Relaxed structures: AlN

The crystal structure of AlN was changed from P-6m2 to wurtzite, zinc blende or WC type. The composition was held, and the atoms and the lattice relaxed within each structure's symmetry.

AlN (P63mc), relaxed in rVV10 (VASP):
{"group": "P6_3mc", "cell": {"a": 3.136, "c": 5.04}, "sites": [["Al", "2b", "1/3", "2/3", 0.5029], ["N", "2b", "1/3", "2/3", 0.1221]]}

AlN (F-43m), relaxed in rVV10 (VASP):
{"group": "F-43m", "cell": {"a": 4.414}, "sites": [["Al", "4a", 0, 0, 0], ["N", "4d", 0.25, 0.25, 0.75]]}

AlN (P-6m2), started as WC type, unstable to distortion according to a learned potential, relaxed in rVV10 (VASP):
{"group": "P-6m2", "cell": {"a": 2.852, "c": 2.592}, "sites": [["Al", "1a", 0, 0, 0], ["N", "1d", "1/3", "2/3", 0.5]]}
